Relaxed structures: HfWN2

In HfWN2, a fraction x of the Hf atoms was replaced by Zr. Every composition used one cell of 12 atoms with 3 of these sites, and the atoms and the lattice relaxed.

HfWN2 (P-6), relaxed in BEEF-vdW (VASP):
{"group": "P-6", "cell": {"a": 5.258, "c": 5.867}, "sites": [["Hf", "1f", "2/3", "1/3", 0.5], ["Hf", "2g", 0, 0, 0.2497], ["N", "3j", 0.0555, 0.3434, 0], ["N", "3k", 0.074, 0.3451, 0.5], ["W", "1e", "2/3", "1/3", 0], ["W", "2h", "1/3", "2/3", 0.2489]]}

Hf2ZrW3N6 (P3), relaxed in PBEsol (VASP):
{"group": "P3", "cell": {"a": 5.219, "c": 5.809}, "sites": [["Hf", "1a", 0, 0, 0.5012], ["Hf", "1b", "1/3", "2/3", 0.7504], ["N", "3d", 0.39, 0.0135, 0.9981], ["N", "3d", 0.4088, 0.0144, 0.5021], ["W", "1a", 0, 0, 0.9982], ["W", "1c", "2/3", "1/3", 0.2494], ["W", "1c", "2/3", "1/3", 0.7509], ["Zr", "1b", "1/3", "2/3", 0.2494]]}

Hf2ZrW3N6 (P3), relaxed in BEEF-vdW (VASP):
{"group": "P3", "cell": {"a": 5.271, "c": 5.879}, "sites": [["Hf", "1a", 0, 0, 0.5014], ["Hf", "1b", "1/3", "2/3", 0.7503], ["N", "3d", 0.3888, 0.0129, 0.998], ["N", "3d", 0.4072, 0.014, 0.5022], ["W", "1a", 0, 0, 0.9981], ["W", "1c", "2/3", "1/3", 0.2494], ["W", "1c", "2/3", "1/3", 0.7509], ["Zr", "1b", "1/3", "2/3", 0.2495]]}

HfZr2W3N6 (P3), relaxed in PBEsol (VASP):
{"group": "P3", "cell": {"a": 5.228, "c": 5.814}, "sites": [["Hf", "1b", "1/3", "2/3", 0.7505], ["N", "3d", 0.39, 0.014, 0.998], ["N", "3d", 0.413, 0.0138, 0.5021], ["W", "1a", 0, 0, 0.9982], ["W", "1c", "2/3", "1/3", 0.2505], ["W", "1c", "2/3", "1/3", 0.7499], ["Zr", "1a", 0, 0, 0.5011], ["Zr", "1b", "1/3", "2/3", 0.2494]]}

HfZr2W3N6 (P3), relaxed in BEEF-vdW (VASP):
{"group": "P3", "cell": {"a": 5.28, "c": 5.884}, "sites": [["Hf", "1b", "1/3", "2/3", 0.7503], ["N", "3d", 0.3887, 0.0134, 0.9979], ["N", "3d", 0.4113, 0.0135, 0.5022], ["W", "1a", 0, 0, 0.998], ["W", "1c", "2/3", "1/3", 0.2507], ["W", "1c", "2/3", "1/3", 0.7497], ["Zr", "1a", 0, 0, 0.5012], ["Zr", "1b", "1/3", "2/3", 0.2495]]}

ZrWN2 (P-6), relaxed in BEEF-vdW (VASP):
{"group": "P-6", "cell": {"a": 5.294, "c": 5.894}, "sites": [["N", "3j", 0.0553, 0.3497, 0], ["N", "3k", 0.0777, 0.3491, 0.5], ["W", "1e", "2/3", "1/3", 0], ["W", "2h", "1/3", "2/3", 0.2508], ["Zr", "1f", "2/3", "1/3", 0.5], ["Zr", "2g", 0, 0, 0.2495]]}
